Relaxed structures: K

One point defect at a time was put into pure K: K vacancy; K interstitial. The perfect cell has 32 atoms. Its lattice was held, and the atoms relaxed.

A neutral K vacancy in K (Im-3m), 32-atom cell, relaxed in PBEsol (VASP):
{"group": "Fm-3m", "cell": {"a": 20.859}, "sites": [["K", "4b", 0, 0, 0.5], ["K", "8c", 0.25, 0.25, 0.25], ["K", "24d", 0, 0.25, 0.25], ["K", "24e", 0, 0, 0.2578], ["K", "32f", 0.1183, 0.1183, 0.1183], ["K", "32f", 0.1264, 0.1264, 0.3736]]}

A neutral K interstitial in K (Im-3m), 32-atom cell, relaxed in PBEsol (VASP):
33
Lattice="10.4293 0 -10.4293 0 -10.4293 -10.4293 -10.4293 0 -10.4293" pbc="T T T"
K -5.152 -10.38 -26.018
K 0.121 -10.305 -26.045
K -2.607 -7.822 -23.466
K 2.711 -7.738 -23.33
K -0.063 -5.263 -20.914
K -5.151 -10.333 -20.761
K 0.16 -10.306 -20.669
K -8.939 -8.762 -19.439
K 7.723 -7.924 -18.372
K 2.484 -2.614 -18.379
K 2.607 -7.822 -18.251
K -2.607 -2.607 -18.251
K -2.509 -7.72 -18.13
K -6.705 -6.881 -17.064
K 5.054 -5.338 -15.833
K 10.366 -5.31 -15.741
K 5.198 -0.148 -15.666
K 0.04 -5.11 -15.582
K -4.538 -4.528 -14.968
K 7.469 -3.052 -13.349
K 2.504 -7.906 -13.172
K -2.607 -7.822 -13.037
K -7.822 -2.607 -13.037
K 2.607 -2.607 -13.037
K -2.255 -2.162 -12.724
K 9.753 -0.687 -11.106
K 5.094 -5.339 -10.457
K 5.175 -0.104 -10.492
K -5.141 -5.111 -10.394
K 0.017 -5.066 -10.407
K -2.607 -2.607 -7.822
K 2.731 -2.6 -7.694
K -0.073 -0.104 -5.25
